Relaxed structures: Pb2Sn2Se3Te

In Pb2Sn2Se3Te, one Sn atom in 8 was replaced by Ga or Bi. All runs used one cell of 32 atoms, in which the atoms and the lattice relaxed.

Ga substituting for Sn in Pb2Sn2Se3Te (Pmmm), 1 in 8, relaxed in r2SCAN (our DFT code):
{"group": "Fmm2", "cell": {"a": 12.413, "b": 17.373, "c": 17.464}, "sites": [["Ga", "4a", 0, 0, 0.9901], ["Pb", "16e", 0.2485, 0.1245, 0.8729], ["Pb", "16e", 0.2497, 0.124, 0.1208], ["Se", "8b", 0.25, 0.25, 0.0002], ["Se", "8b", 0.25, 0.25, 0.2525], ["Se", "8c", 0, 0.1249, 0.8806], ["Se", "8c", 0, 0.1263, 0.3807], ["Se", "8d", 0.2459, 0, 0.5006], ["Se", "8d", 0.2499, 0, 0.2518], ["Sn", "4a", 0, 0, 0.2509], ["Sn", "4a", 0, 0, 0.4928], ["Sn", "4a", 0, 0, 0.754], ["Sn", "8c", 0, 0.249, 0.2541], ["Sn", "8c", 0, 0.2491, 0.9894], ["Te", "8c", 0, 0.1235, 0.1287], ["Te", "8c", 0, 0.1251, 0.63]]}

Ga substituting for Sn in Pb2Sn2Se3Te (Pmmm), 1 in 8, relaxed in PBEsol (our DFT code):
{"group": "Fmm2", "cell": {"a": 12.257, "b": 17.202, "c": 17.19}, "sites": [["Ga", "4a", 0, 0, 0.2576], ["Pb", "16e", 0.2486, 0.1244, 0.3743], ["Pb", "16e", 0.2495, 0.1243, 0.1256], ["Se", "8b", 0.25, 0.25, 0.2505], ["Se", "8b", 0.25, 0.25, 0.4994], ["Se", "8c", 0, 0.1241, 0.3739], ["Se", "8c", 0, 0.1249, 0.8747], ["Se", "8d", 0.2479, 0, 0.7507], ["Se", "8d", 0.25, 0, 0.9993], ["Sn", "4a", 0, 0, 0.4919], ["Sn", "4a", 0, 0, 0.7563], ["Sn", "4a", 0, 0, 0.9943], ["Sn", "8c", 0, 0.2488, 0.2562], ["Sn", "8c", 0, 0.2491, 0.9946], ["Te", "8c", 0, 0.123, 0.1266], ["Te", "8c", 0, 0.1251, 0.6245]]}

Ga substituting for Sn in Pb2Sn2Se3Te (Pmmm), 1 in 8, relaxed in LDA (CP2K):
{"group": "Fmm2", "cell": {"a": 12.1, "b": 16.998, "c": 16.988}, "sites": [["Ga", "4a", 0, 0, 0.2586], ["Pb", "16e", 0.2487, 0.1244, 0.3747], ["Pb", "16e", 0.2494, 0.1243, 0.126], ["Se", "8b", 0.25, 0.25, 0.2502], ["Se", "8b", 0.25, 0.25, 0.4991], ["Se", "8c", 0, 0.1236, 0.3728], ["Se", "8c", 0, 0.1251, 0.8741], ["Se", "8d", 0.249, 0, 0.7504], ["Se", "8d", 0.25, 0, 0.499], ["Sn", "4a", 0, 0, 0.4926], ["Sn", "4a", 0, 0, 0.7564], ["Sn", "4a", 0, 0, 0.9947], ["Sn", "8c", 0, 0.2487, 0.2569], ["Sn", "8c", 0, 0.249, 0.9948], ["Te", "8c", 0, 0.1229, 0.1261], ["Te", "8c", 0, 0.1251, 0.624]]}

Bi substituting for Sn in Pb2Sn2Se3Te (Pmmm), 1 in 8, relaxed in r2SCAN (our DFT code):
{"group": "Fmm2", "cell": {"a": 12.443, "b": 17.471, "c": 17.639}, "sites": [["Bi", "4a", 0, 0, 0.5035], ["Pb", "16e", 0.2494, 0.1247, 0.869], ["Pb", "16e", 0.2497, 0.1261, 0.121], ["Se", "8b", 0.25, 0.25, 0.0029], ["Se", "8b", 0.25, 0.25, 0.2511], ["Se", "8c", 0, 0.1231, 0.6311], ["Se", "8c", 0, 0.125, 0.1323], ["Se", "8d", 0.2477, 0, 0.5029], ["Se", "8d", 0.25, 0, 0.2511], ["Sn", "4a", 0, 0, 0.0029], ["Sn", "4a", 0, 0, 0.2397], ["Sn", "4a", 0, 0, 0.7404], ["Sn", "8c", 0, 0.2488, 0.0028], ["Sn", "8c", 0, 0.2492, 0.241], ["Te", "8c", 0, 0.1251, 0.8818], ["Te", "8c", 0, 0.1269, 0.3797]]}

Bi substituting for Sn in Pb2Sn2Se3Te (Pmmm), 1 in 8, relaxed in PBEsol (our DFT code):
{"group": "Fmm2", "cell": {"a": 12.298, "b": 17.275, "c": 17.296}, "sites": [["Bi", "4a", 0, 0, 0.9957], ["Pb", "16e", 0.2492, 0.1253, 0.3745], ["Pb", "16e", 0.2494, 0.1256, 0.6254], ["Se", "8b", 0.25, 0.25, 0.2505], ["Se", "8b", 0.25, 0.25, 0.4992], ["Se", "8c", 0, 0.1246, 0.8747], ["Se", "8c", 0, 0.1247, 0.3744], ["Se", "8d", 0.2483, 0, 0.9994], ["Se", "8d", 0.2499, 0, 0.2504], ["Sn", "4a", 0, 0, 0.2574], ["Sn", "4a", 0, 0, 0.4938], ["Sn", "4a", 0, 0, 0.7556], ["Sn", "8c", 0, 0.249, 0.4936], ["Sn", "8c", 0, 0.2491, 0.7571], ["Te", "8c", 0, 0.1253, 0.6246], ["Te", "8c", 0, 0.1259, 0.1251]]}

Bi substituting for Sn in Pb2Sn2Se3Te (Pmmm), 1 in 8, relaxed in LDA (CP2K):
{"group": "Fmm2", "cell": {"a": 12.142, "b": 17.084, "c": 17.107}, "sites": [["Bi", "4a", 0, 0, 0.9959], ["Pb", "16e", 0.2493, 0.1255, 0.3754], ["Pb", "16e", 0.2494, 0.1253, 0.6263], ["Se", "8b", 0.25, 0.25, 0.25], ["Se", "8b", 0.25, 0.25, 0.4986], ["Se", "8c", 0, 0.1251, 0.3732], ["Se", "8c", 0, 0.1255, 0.8737], ["Se", "8d", 0.2498, 0, 0.4988], ["Se", "8d", 0.2499, 0, 0.2499], ["Sn", "4a", 0, 0, 0.2576], ["Sn", "4a", 0, 0, 0.4945], ["Sn", "4a", 0, 0, 0.7561], ["Sn", "8c", 0, 0.2492, 0.4939], ["Sn", "8c", 0, 0.2495, 0.7576], ["Te", "8c", 0, 0.1248, 0.6238], ["Te", "8c", 0, 0.1265, 0.1248]]}
